Relaxed structures: Y3SeS2

One point defect at a time was put into Y3SeS2: Se vacancy; Y vacancy (next to 3 S and 3 Se). The perfect cell has 24 atoms. Its lattice was held, and the atoms relaxed.

Y3SeS2 (P-3m1), relaxed in OFR2 (VASP):
{"group": "P-3m1", "cell": {"a": 3.923, "c": 9.631}, "sites": [["S", "2d", "1/3", "2/3", 0.8387], ["Se", "1b", 0, 0, 0.5], ["Y", "1a", 0, 0, 0], ["Y", "2d", "1/3", "2/3", 0.3182]]}

A neutral Se vacancy in Y3SeS2 (P-3m1), 24-atom cell, relaxed in r2SCAN (our DFT code):
{"group": "P-3m1", "cell": {"a": 7.922, "c": 9.719}, "sites": [["S", "2d", "1/3", "2/3", 0.1687], ["S", "6i", 0.1672, 0.3343, 0.8385], ["Se", "3f", 0, 0.5, 0.5], ["Y", "1a", 0, 0, 0], ["Y", "2d", "1/3", "2/3", 0.6793], ["Y", "3e", 0, 0.5, 0], ["Y", "6i", 0.1632, 0.3264, 0.3242]]}

A neutral Se vacancy in Y3SeS2 (P-3m1), 24-atom cell, relaxed in PBEsol (our DFT code):
{"group": "P-3m1", "cell": {"a": 7.823, "c": 9.61}, "sites": [["S", "2d", "1/3", "2/3", 0.1673], ["S", "6i", 0.1665, 0.333, 0.8379], ["Se", "3f", 0, 0.5, 0.5], ["Y", "1a", 0, 0, 0], ["Y", "2d", "1/3", "2/3", 0.6797], ["Y", "3e", 0, 0.5, 0], ["Y", "6i", 0.1655, 0.3311, 0.3224]]}

A neutral Se vacancy in Y3SeS2 (P-3m1), 24-atom cell, relaxed in OFR2 (VASP):
{"group": "P-3m1", "cell": {"a": 7.847, "c": 9.631}, "sites": [["S", "2d", "1/3", "2/3", 0.1687], ["S", "6i", 0.167, 0.334, 0.8384], ["Se", "3f", 0, 0.5, 0.5], ["Y", "1a", 0, 0, 0], ["Y", "2d", "1/3", "2/3", 0.6791], ["Y", "3e", 0, 0.5, 0], ["Y", "6i", 0.1635, 0.3271, 0.3243]]}

A neutral Y vacancy (next to 3 S and 3 Se) in Y3SeS2 (P-3m1), 24-atom cell, relaxed in r2SCAN (our DFT code):
{"group": "P3m1", "cell": {"a": 7.922, "c": 9.719}, "sites": [["S", "1a", 0, 0, 0.8399], ["S", "1c", "2/3", "1/3", 0.1641], ["S", "3d", 0.169, 0.3381, 0.1617], ["S", "3d", 0.5011, 0.0022, 0.8379], ["Se", "1b", "1/3", "2/3", 0.4997], ["Se", "3d", 0.3295, 0.1647, 0.4993], ["Y", "1b", "1/3", "2/3", 0.9915], ["Y", "1c", "2/3", "1/3", 0.6793], ["Y", "3d", 0.167, 0.3341, 0.6801], ["Y", "3d", 0.3348, 0.1674, 0.0023], ["Y", "3d", 0.5005, 0.001, 0.3213]]}

A neutral Y vacancy (next to 3 S and 3 Se) in Y3SeS2 (P-3m1), 24-atom cell, relaxed in PBEsol (our DFT code):
{"group": "P3m1", "cell": {"a": 7.823, "c": 9.61}, "sites": [["S", "1a", 0, 0, 0.8403], ["S", "1c", "2/3", "1/3", 0.1637], ["S", "3d", 0.1675, 0.3351, 0.1629], ["S", "3d", 0.5011, 0.0021, 0.838], ["Se", "1b", "1/3", "2/3", 0.5002], ["Se", "3d", 0.3263, 0.1631, 0.4978], ["Y", "1b", "1/3", "2/3", 0.9936], ["Y", "1c", "2/3", "1/3", 0.6776], ["Y", "3d", 0.1668, 0.3336, 0.6804], ["Y", "3d", 0.3346, 0.1673, 0.0021], ["Y", "3d", 0.5004, 0.0007, 0.3211]]}

A neutral Y vacancy (next to 3 S and 3 Se) in Y3SeS2 (P-3m1), 24-atom cell, relaxed in OFR2 (VASP):
{"group": "P3m1", "cell": {"a": 7.847, "c": 9.631}, "sites": [["S", "1a", 0, 0, 0.84], ["S", "1c", "2/3", "1/3", 0.1639], ["S", "3d", 0.168, 0.336, 0.1626], ["S", "3d", 0.5011, 0.0022, 0.8379], ["Se", "1b", "1/3", "2/3", 0.4999], ["Se", "3d", 0.3276, 0.1638, 0.4983], ["Y", "1b", "1/3", "2/3", 0.9929], ["Y", "1c", "2/3", "1/3", 0.6781], ["Y", "3d", 0.1669, 0.3339, 0.6799], ["Y", "3d", 0.3346, 0.1673, 0.0022], ["Y", "3d", 0.5004, 0.0008, 0.3216]]}
